NbZn2Al3 (P4/mmm)

This crystal was derived from NbPd2Al3 (P4/mmm) by replacing Pd by Zn.

How was it computed?
Structure relaxed by r2SCAN in our DFT code. Relaxed separately: PBEsol (our DFT code).

Computing times, on virtual CPUs of a shared AMD EPYC server
Method | k-points | One run
r2SCAN (our DFT code) | 13×13×4 | 29 s on 1 CPU
PBEsol (our DFT code) | 13×13×4 | 30 s on 1 CPU
r2SCAN+SOC (our DFT code) | 13×13×4 | 47 s on 1 CPU
TM (VASP) | 13×13×4 | not given
HSE06 (our DFT code) | 11×11×3 | 27 s on 4 CPUs
One run is the wall time to compute the 6-atom cell from scratch, at fixed geometry with those k-points, plus any analysis of its bands, orbitals and charges, which differs between methods.

The cell's proportions changed by 23% as it relaxed. The plasma energy is the unscreened one, from the bands' slopes on the Fermi surface, which was sampled on a fine grid of its own, and not on the k-mesh. It is not the plasmon's energy, which is shifted by transitions between bands. Among metals that have been measured, Drude fits to optical data mostly come within 10% of such values for simple and noble metals. They are up to about 40% lower for transition metals and their compounds, and lower still for strongly correlated ones. The mean over directions is a root mean square. The product ρλ of resistivity and mean free path follows from the Fermi surface alone, which was sampled on a fine grid of its own, and not on the k-mesh. It assumes one mean free path λ for all electrons, and gives neither ρ nor λ by itself. The smaller it is, the less resistivity a thin film's or wire's surfaces add. As a guide to real films it is rough: among metals that have been measured, fits to resistivity against thickness match it for some, and are larger for most, at times tenfold. The mean over directions is a harmonic one.

Where are the atoms?
The crystal is tetragonal (P4/mmm). Its primitive cell in POSCAR format:
NbZn2Al3
1.0
2.7998 0 0
0 2.7998 0
0 0 12.1189
Al Nb Zn
3 1 2
Direct
0.5 0.5 0.5
0.5 0.5 0.1724
0.5 0.5 0.8276
0 0 0
0 0 0.3355
0 0 0.6645

What does the calculation predict?
Method | Formation energy (eV/atom) | Volume per atom (Å³) | Drude plasma energy (mean over directions), in eV | Resistivity times mean free path, ρλ (mean over directions), in 10⁻¹⁶ Ω m²
r2SCAN | −0.080 | 15.83 | 6.06 | 11.8
PBEsol | −0.074 | 15.70 | 6.01 | 11.4

It has no band gap in r2SCAN, and the states at the Fermi level are mainly Al p and Nb d. It has none in HSE06 either.

What is known of its stability?
At 0 K, PBEsol finds an imaginary vibration in a supercell of 300 atoms, which may only come from too few k-points.